Crystal record: MgCuInTe3 (Cm)

The starting structure is a calculated one, made by putting other elements into a structure from the Materials Project or the Crystallography Open Database and relaxing it with the learned potential PET-OMat.

The geometry is from HSE06 (VASP, 500 eV cutoff) under symmetry constraints. Values from r2SCAN (VASP) and the machine-learned potential PET-OMat-S follow a separate relaxation.

Computing times, on virtual CPUs of a shared Intel Xeon server
Method | k-points | One run
HSE06 (VASP) | 3×3×2 | 4.8 min on 4 CPUs
r2SCAN (VASP) | 6×6×5 | 6.6 min on 4 CPUs
MS0 (VASP) | 6×6×5 | 11 min on 2 CPUs
HSE03 (VASP) | 3×3×3 | 1.7 min on 8 CPUs
PET-OMat-S | n/a | under 1 s on 1 CPU
One run is the wall time to compute the 6-atom cell from scratch, at fixed geometry with those k-points, plus any analysis of its bands, orbitals and charges, which differs between methods. Semilocal runs correct the energies, forces and stresses of HSE06 (VASP) for a coarse k-mesh, and a single run's time leaves them out.

Spin-orbit coupling is left out of the properties listed below, though the crystal holds Te. The HSE06 k-mesh is coarse, which can put its gap about 0.1 eV off.

{"space_group": "Cm (No. 8)", "abc_angstrom": [14.829, 4.476, 6.309], "angles": [90, 115.15, 90], "sites": [["Mg", "2a", 0.339, 0, 0.3245], ["Cu", "2a", 0.0008, 0, 0.0004], ["In", "2a", 0.6641, 0, 0.637], ["Te", "2a", 0.1595, 0, 0.9101], ["Te", "2a", 0.4997, 0, 0.2088], ["Te", "2a", 0.8437, 0, 0.592]]}

At 0 K, PBEsol in the program VASP finds no imaginary vibration at the zone centre.

Band gap (eV): HSE06 gives 1.42, r2SCAN gives 0.83
Formation energy (eV/atom): HSE06 gives −0.614, r2SCAN gives −0.576, PET-OMat-S gives −0.460
Volume per atom (Å³): HSE06 gives 31.58, r2SCAN gives 31.47, PET-OMat-S gives 32.28
Bulk modulus (GPa): PET-OMat-S gives 39
Harmonic-mean electron mass (m_e): r2SCAN gives 0.116
Shear modulus (GPa): PET-OMat-S gives 16

In HSE06 the gap is direct; the valence edge is mainly Te p and Cu d; the conduction edge is mainly Te s, In s and Te p. Local-orbital LDA in the program GPAW disagrees on the band gap, giving 0.19 eV. LDA in the program VASP disagrees on the band gap, giving 0.36 eV.